Relaxed structures: YScAlN3

Biaxial strain was applied to YScAlN3 in the (0001) plane. Positive strain is tensile. The atoms and the rest of the lattice relaxed, so that the only stress is the imposed one.

YScAlN3 (P3m1), -1% biaxial strain in the (0001) plane, relaxed in PBEsol (Quantum ESPRESSO):
{"group": "P3m1", "cell": {"a": 3.148, "c": 7.736}, "sites": [["Al", "1a", 0, 0, 0.327], ["N", "1a", 0, 0, 0.8477], ["N", "1b", "1/3", "2/3", 0.4698], ["N", "1c", "2/3", "1/3", 0.1807], ["Sc", "1b", "1/3", "2/3", 0.016], ["Y", "1c", "2/3", "1/3", 0.6588]]}

YScAlN3 (P3m1), -1% biaxial strain in the (0001) plane, relaxed in PW91 (GPAW):
{"group": "P3m1", "cell": {"a": 3.171, "c": 7.791}, "sites": [["Al", "1a", 0, 0, 0.3272], ["N", "1a", 0, 0, 0.8471], ["N", "1b", "1/3", "2/3", 0.4703], ["N", "1c", "2/3", "1/3", 0.1808], ["Sc", "1b", "1/3", "2/3", 0.0157], ["Y", "1c", "2/3", "1/3", 0.6589]]}

YScAlN3 (P3m1), -1% biaxial strain in the (0001) plane, relaxed in r2SCAN (GPAW):
{"group": "P3m1", "cell": {"a": 3.161, "c": 7.782}, "sites": [["Al", "1a", 0, 0, 0.327], ["N", "1a", 0, 0, 0.8472], ["N", "1b", "1/3", "2/3", 0.4699], ["N", "1c", "2/3", "1/3", 0.1815], ["Sc", "1b", "1/3", "2/3", 0.0159], ["Y", "1c", "2/3", "1/3", 0.6586]]}

YScAlN3 (P3m1), -2% biaxial strain in the (0001) plane, relaxed in PBEsol (Quantum ESPRESSO):
{"group": "P3m1", "cell": {"a": 3.116, "c": 7.771}, "sites": [["Al", "1a", 0, 0, 0.3268], ["N", "1a", 0, 0, 0.8481], ["N", "1b", "1/3", "2/3", 0.4693], ["N", "1c", "2/3", "1/3", 0.1811], ["Sc", "1b", "1/3", "2/3", 0.016], ["Y", "1c", "2/3", "1/3", 0.6587]]}

YScAlN3 (P3m1), -2% biaxial strain in the (0001) plane, relaxed in PW91 (GPAW):
{"group": "P3m1", "cell": {"a": 3.139, "c": 7.824}, "sites": [["Al", "1a", 0, 0, 0.3271], ["N", "1a", 0, 0, 0.8474], ["N", "1b", "1/3", "2/3", 0.4699], ["N", "1c", "2/3", "1/3", 0.1812], ["Sc", "1b", "1/3", "2/3", 0.0157], ["Y", "1c", "2/3", "1/3", 0.6588]]}

YScAlN3 (P3m1), -2% biaxial strain in the (0001) plane, relaxed in r2SCAN (GPAW):
{"group": "P3m1", "cell": {"a": 3.129, "c": 7.814}, "sites": [["Al", "1a", 0, 0, 0.3269], ["N", "1a", 0, 0, 0.8475], ["N", "1b", "1/3", "2/3", 0.4694], ["N", "1c", "2/3", "1/3", 0.1819], ["Sc", "1b", "1/3", "2/3", 0.0159], ["Y", "1c", "2/3", "1/3", 0.6585]]}

YScAlN3 (P3m1), -3% biaxial strain in the (0001) plane, relaxed in PBEsol (Quantum ESPRESSO):
{"group": "P3m1", "cell": {"a": 3.084, "c": 7.806}, "sites": [["Al", "1a", 0, 0, 0.3267], ["N", "1a", 0, 0, 0.8483], ["N", "1b", "1/3", "2/3", 0.4688], ["N", "1c", "2/3", "1/3", 0.1815], ["Sc", "1b", "1/3", "2/3", 0.016], ["Y", "1c", "2/3", "1/3", 0.6586]]}

YScAlN3 (P3m1), -3% biaxial strain in the (0001) plane, relaxed in PW91 (GPAW):
{"group": "P3m1", "cell": {"a": 3.107, "c": 7.857}, "sites": [["Al", "1a", 0, 0, 0.327], ["N", "1a", 0, 0, 0.8477], ["N", "1b", "1/3", "2/3", 0.4694], ["N", "1c", "2/3", "1/3", 0.1816], ["Sc", "1b", "1/3", "2/3", 0.0157], ["Y", "1c", "2/3", "1/3", 0.6586]]}

YScAlN3 (P3m1), -3% biaxial strain in the (0001) plane, relaxed in r2SCAN (GPAW):
{"group": "P3m1", "cell": {"a": 3.097, "c": 7.846}, "sites": [["Al", "1a", 0, 0, 0.3268], ["N", "1a", 0, 0, 0.8478], ["N", "1b", "1/3", "2/3", 0.4689], ["N", "1c", "2/3", "1/3", 0.1823], ["Sc", "1b", "1/3", "2/3", 0.0159], ["Y", "1c", "2/3", "1/3", 0.6583]]}

YScAlN3 (P3m1), -3% biaxial strain in the (0001) plane, other dimensions held, relaxed in PBEsol (Quantum ESPRESSO):
{"group": "P3m1", "cell": {"a": 3.084, "c": 7.701}, "sites": [["Al", "1a", 0, 0, 0.3266], ["N", "1a", 0, 0, 0.8486], ["N", "1b", "1/3", "2/3", 0.4685], ["N", "1c", "2/3", "1/3", 0.1815], ["Sc", "1b", "1/3", "2/3", 0.0163], ["Y", "1c", "2/3", "1/3", 0.6584]]}

YScAlN3 (P3m1), -3% biaxial strain in the (0001) plane, other dimensions held, relaxed in PW91 (GPAW):
{"group": "P3m1", "cell": {"a": 3.107, "c": 7.758}, "sites": [["Al", "1a", 0, 0, 0.3268], ["N", "1a", 0, 0, 0.8478], ["N", "1b", "1/3", "2/3", 0.4691], ["N", "1c", "2/3", "1/3", 0.1817], ["Sc", "1b", "1/3", "2/3", 0.016], ["Y", "1c", "2/3", "1/3", 0.6585]]}

YScAlN3 (P3m1), -3% biaxial strain in the (0001) plane, other dimensions held, relaxed in r2SCAN (GPAW):
{"group": "P3m1", "cell": {"a": 3.097, "c": 7.75}, "sites": [["Al", "1a", 0, 0, 0.3267], ["N", "1a", 0, 0, 0.848], ["N", "1b", "1/3", "2/3", 0.4686], ["N", "1c", "2/3", "1/3", 0.1823], ["Sc", "1b", "1/3", "2/3", 0.0162], ["Y", "1c", "2/3", "1/3", 0.6582]]}
